Crystal record: Ag3CuCo2Sn2 (Amm2)

This crystal was built from Ag3CuNi2Sn2 (Amm2; itself made from Ni3Sn by substitution) by replacing Ni by Co.

Method
The geometry is from PBEsol (420 eV cutoff) under symmetry constraints. Single-point runs followed with r2SCAN. Values from the machine-learned potential PET-OMat-S follow a separate relaxation.

Computing times, on virtual CPUs of a shared Intel Xeon (Granite Rapids) server
Method | k-points | One run
PBEsol | 8×7×7 | 2.6 min on 4 CPUs
r2SCAN | 8×7×7 | 2.1 min on 6 CPUs
PET-OMat-S | n/a | under 1 s on 1 CPU
One run is the wall time to compute the 8-atom cell from scratch, at fixed geometry with those k-points, plus any analysis of its bands, orbitals and charges, which differs between methods.

The density of states is a broadened average over interpolated bands, and can be 20% or more from the value at the Fermi level itself. In a related crystal, the density of states at E_F still moved on a denser k-mesh. Bulk Ag3CuCo2Sn2 was computed with parallel spins. At its relaxed geometry under PBEsol, the lower of two antiparallel starts ends within 15 meV per magnetic atom, so the true order is left open.

Properties
Property | PBEsol | PET-OMat-S | r2SCAN
Formation energy (eV/atom) | 0.177 | 0.194 | n/a
Spin moment per atom (μB) | 0.31 | n/a | 0.41
Volume per atom (Å³) | 15.64 | 16.52 | n/a
Bulk modulus (GPa) | n/a | 89 | n/a
Density of states at E_F (states/eV per atom) | 0.75 | n/a | 0.43

It has no band gap in PBEsol, and the states at the Fermi level are mainly Co d.

Stability
At 0 K, PET-OMat-S finds a vibration that is very soft or unstable. In PBEsol it is unstable against its elements.

Structure
The crystal is orthorhombic (Amm2). Its primitive cell in POSCAR format:
Ag3CuCo2Sn2
1.0
4.5029 0 0
0 2.8495 4.8761
0 -2.8495 4.8761
Co Cu Ag Sn
2 1 3 2
Direct
0.5 0.2026 0.6245
0.5 0.6245 0.2026
0.5 0.1485 0.1485
0 0.8454 0.8454
0 0.3272 0.8422
0 0.8422 0.3272
0.5 0.6736 0.6736
0 0.336 0.336